Crystal record: Sn3PbGe4Si4 (Cm)

Sn3PbGe4Si4 was derived from SnGeSi (Cm; itself made from Si by substitution) by replacing 25% of the Sn by Pb in an ordered pattern.

Method
The geometry is from r2SCAN (VASP, 500 eV cutoff) under symmetry constraints. Values from PBEsol (GPAW) and the machine-learned potential MACE-MPA-0 follow a separate relaxation.

Computing times, on virtual CPUs of a shared Intel Xeon server
Method | k-points | One run
r2SCAN (VASP) | 8×8×3 | not given
r2SCAN (GPAW) | 8×8×3 | 8 min on 8 CPUs
PBEsol (GPAW) | 8×8×3 | 2.8 min on 8 CPUs
MACE-MPA-0 | n/a | under 1 s on 1 CPU
One run is the wall time to compute the 12-atom cell from scratch, at fixed geometry with those k-points, plus any analysis of its bands, orbitals and charges, which differs between methods.

Spin-orbit coupling is left out of the properties listed below, though the crystal holds Pb.

Structure
data_Sn3PbGe4Si4
_symmetry_space_group_name_H-M 'Cm'
_symmetry_Int_Tables_number 8
_cell_length_a 13.824
_cell_length_b 4.179
_cell_length_c 11.893
_cell_angle_alpha 90
_cell_angle_beta 115.33
_cell_angle_gamma 90
loop_
_atom_site_label
_atom_site_fract_x
_atom_site_fract_y
_atom_site_fract_z
Si1 0.9899 0 0.229
Si2 0.6735 0 0.5924
Si3 0.4994 0 0.8725
Si4 0.9948 0 0.7631
Ge1 0.835 0 0.0337
Ge2 0.3449 0 0.9223
Ge3 0.6661 0 0.0601
Ge4 0.8362 0 0.5683
Pb1 0.5075 0 0.371
Sn1 0.1635 0 0.7147
Sn2 0.1597 0 0.1907
Sn3 0.3295 0 0.4322

Properties
Method | Band gap (eV) | Formation energy (eV/atom) | Volume per atom (Å³) | Bulk modulus (GPa)
r2SCAN | 0.07 | 0.133 | 25.88 | n/a
PBEsol | 0.00 | 0.128 | 25.74 | n/a
MACE-MPA-0 | n/a | 0.133 | 26.28 | 59

The r2SCAN gap is so narrow that the bands may be crossed or inverted.

Stability
At 0 K, MACE-MPA-0 finds no imaginary vibration in a supercell of 48 atoms. In r2SCAN it is unstable against its elements.